SrPdAg4 (F-43m)

This crystal was built from CaPdAg4 (F-43m) by replacing Ca by Sr.

Structure relaxed by r2SCAN in our DFT code. Relaxed separately: the hybrid HSE06 (our DFT code).

Computing times, on virtual CPUs of a shared AMD EPYC server
Method | k-points | One run
r2SCAN (our DFT code) | 9×9×9 | 64 s on 1 CPU
r2SCAN+SOC (our DFT code) | 9×9×9 | 1.8 min on 1 CPU
HSE06 (our DFT code) | 7×7×7 | 56 s on 6 CPUs
One run is the wall time to compute the 6-atom cell from scratch, at fixed geometry with those k-points, plus any analysis of its bands, orbitals and charges, which differs between methods.

The plasma energy is the unscreened one, from the bands' slopes on the Fermi surface, which was sampled on a fine grid of its own, and not on the k-mesh. It is not the plasmon's energy, which is shifted by transitions between bands. Among metals that have been measured, Drude fits to optical data mostly come within 10% of such values for simple and noble metals. They are up to about 40% lower for transition metals and their compounds, and lower still for strongly correlated ones. The resistivity is only the part that phonons cause in a perfect, ordered crystal, by the Boltzmann equation with harmonic phonons and no thermal expansion. In tests, half of 74 compounds measured 1.1 to 2 times r2SCAN's value, or 1.2 to 2.1 times PBEsol's, in part from their defects. A quarter measured more, carbides often several times as much, and a few about a third less than was computed. HSE06 tends to make a metal's bands too wide and its moments too large, so a GGA is often nearer to measurement.

The crystal is cubic (F-43m). Its primitive cell in POSCAR format:
SrPdAg4
1.0
0 3.922 3.922
3.922 0 3.922
3.922 3.922 0
Sr Pd Ag
1 1 4
Direct
0 0 0
0.75 0.75 0.75
0.3757 0.8729 0.3757
0.3757 0.3757 0.8729
0.3757 0.3757 0.3757
0.8729 0.3757 0.3757

Property | r2SCAN | HSE06
Formation energy (eV/atom) | −0.177 | −0.209
Volume per atom (Å³) | 20.11 | 20.63
Resistivity from phonons at 300 K (mean over directions), in μΩ cm | 21.5 | n/a
Drude plasma energy (mean over directions), in eV | 4.91 | n/a

It has no band gap in r2SCAN. It has none in HSE06 either. VdW-DF2 in the program VASP disagrees on the volume per atom, giving 22.91 Å³. Local-orbital BLYP in the program SIESTA disagrees on the volume per atom, giving 22.43 Å³.

At 0 K, r2SCAN finds no imaginary vibration in a supercell of 48 atoms, though the machine-learned potential MACE-MPA-0 finds a vibration that is very soft or unstable.